Relaxed structures: Nb2CSi

In Nb2CSi at 12 GPa, every Nb atom was replaced by Ti, Zr or Ta. Each began in the structure of Nb2CSi, and the atoms and the lattice relaxed at 12 GPa within its symmetry.

Ti2CSi (Pmmn), at 12 GPa, relaxed in PBE (VASP):
{"group": "Pmmn", "origin": 2, "cell": {"a": 2.938, "b": 4.701, "c": 7.186}, "sites": [["C", "2b", 0.25, 0.75, 0.6053], ["Si", "2b", 0.25, 0.75, 0.1045], ["Ti", "2a", 0.25, 0.25, 0.1971], ["Ti", "2a", 0.25, 0.25, 0.5976]]}

Zr2CSi (Pmmn), at 12 GPa, relaxed in PBE (VASP):
{"group": "Pmmn", "origin": 2, "cell": {"a": 3.243, "b": 5.016, "c": 7.443}, "sites": [["C", "2b", 0.25, 0.75, 0.6151], ["Si", "2b", 0.25, 0.75, 0.1176], ["Zr", "2a", 0.25, 0.25, 0.1706], ["Zr", "2a", 0.25, 0.25, 0.5967]]}

Ta2CSi (Pmmn), at 12 GPa, relaxed in PBE (VASP):
{"group": "Pmmn", "origin": 2, "cell": {"a": 3.041, "b": 4.686, "c": 7.558}, "sites": [["C", "2b", 0.25, 0.75, 0.5893], ["Si", "2b", 0.25, 0.75, 0.0739], ["Ta", "2a", 0.25, 0.25, 0.2198], ["Ta", "2a", 0.25, 0.25, 0.6093]]}
